Relaxed structures: ZrAl3

The amount of Ta in ZrAl3 was varied, by putting it in place of one Zr atom in cells of 32 and 16 atoms. In each cell the atoms and the lattice relaxed.

Ta substituting for Zr in ZrAl3 (I4/mmm), 12.5% Ta, relaxed in r2SCAN (VASP):
32
Lattice="-7.9594 0.0001 0.0003 -0.0001 7.9594 -0.0003 1.9901 1.9901 -8.575" pbc="T T T"
Al -0.002 1.994 -8.574
Al -1.991 3.999 -8.556
Al -3.96 5.968 -8.556
Al -0.02 5.966 -8.555
Al -1.993 7.94 -8.555
Al -5.965 7.958 -8.574
Zr -5.969 1.99 -6.535
Zr -1.988 1.99 -6.537
Zr -5.969 5.972 -6.537
Ta -1.987 5.972 -6.536
Al -3.958 4.001 -6.421
Al -0.021 4.001 -6.418
Al -3.958 7.939 -6.418
Al -0.02 7.939 -6.415
Al -3.975 1.991 -4.3
Al -0.007 1.992 -4.297
Al -5.968 3.985 -4.3
Al -1.989 3.999 -4.304
Al -3.961 5.971 -4.304
Al -0.02 5.969 -4.301
Al -1.99 7.939 -4.301
Al -5.967 7.952 -4.297
Al -5.97 1.99 -2.158
Al -1.991 1.991 -2.139
Zr -3.979 3.98 -2.062
Al -5.969 5.968 -2.139
Al -1.991 5.968 -2.128
Zr -0.003 3.98 -2.044
Zr -3.979 7.956 -2.044
Zr -0.003 7.957 -2.045
Al -5.967 0.002 0.001
Al -7.957 1.992 0.001

Ta substituting for Zr in ZrAl3 (I4/mmm), 12.5% Ta, relaxed in PBE (VASP):
32
Lattice="-7.997 0.0001 0.0004 -0.0001 7.997 -0.0004 1.9996 1.9996 -8.636" pbc="T T T"
Al -3.995 2.002 -8.634
Al -0.002 2.003 -8.634
Al -5.996 4.002 -8.634
Al -2 4.019 -8.618
Al -3.978 5.997 -8.618
Al -0.02 5.995 -8.618
Al -5.994 7.995 -8.634
Al -2.003 7.977 -8.618
Zr -5.997 2 -6.58
Zr -1.997 2 -6.582
Zr -5.997 6 -6.582
Ta -1.996 6.001 -6.579
Al -3.977 4.02 -6.475
Al -0.02 4.02 -6.47
Al -3.978 7.978 -6.47
Al -0.019 7.978 -6.467
Al -3.994 2 -4.33
Al -0.007 2.001 -4.327
Al -5.997 4.003 -4.33
Al -1.998 4.016 -4.334
Al -3.981 5.999 -4.334
Al -0.019 5.998 -4.33
Al -5.996 7.99 -4.327
Al -1.999 7.978 -4.33
Al -5.998 1.999 -2.166
Al -2.001 2 -2.149
Zr -3.998 3.999 -2.08
Zr -0.003 3.999 -2.06
Al -5.997 5.996 -2.149
Al -2.001 5.997 -2.139
Zr -3.998 7.994 -2.06
Zr -0.003 7.994 -2.059

Ta substituting for Zr in ZrAl3 (I4/mmm), 25% Ta, relaxed in r2SCAN (VASP):
16
Lattice="3.9686 3.9686 0 3.9667 -3.9667 0 -1.9843 -1.9843 -8.5177" pbc="T T T"
Al 1.981 -3.985 -8.498
Al -0.018 -1.986 -8.498
Al 3.985 -1.981 -8.498
Al 1.986 0.018 -8.498
Zr 1.983 -1.983 -6.494
Ta 1.984 1.984 -6.488
Al 0 0 -6.367
Al 3.968 0.001 -6.367
Al 3.983 -1.981 -4.286
Al 1.985 0.016 -4.286
Al 5.95 -0.014 -4.286
Al 3.953 1.983 -4.286
Al 1.983 -1.983 -2.116
Zr 0 0 -2.056
Al 1.984 1.984 -2.118
Zr 3.968 0.001 -2.037

Ta substituting for Zr in ZrAl3 (I4/mmm), 25% Ta, relaxed in PBE (VASP):
16
Lattice="3.9887 3.9887 0 3.9868 -3.9868 0 -1.9943 -1.9943 -8.5795" pbc="T T T"
Al 1.991 -4.005 -8.561
Al -0.018 -1.995 -8.561
Al 4.005 -1.991 -8.561
Al 1.996 0.018 -8.561
Zr 1.993 -1.993 -6.539
Ta 1.994 1.994 -6.531
Al 0 0 -6.421
Al 3.988 0.001 -6.421
Al 4.001 -1.991 -4.315
Al 1.995 0.014 -4.315
Al 5.98 -0.013 -4.315
Al 3.974 1.993 -4.315
Al 1.993 -1.993 -2.127
Zr 0 0 -2.072
Zr 3.988 0.001 -2.053
Al 1.994 1.994 -2.129
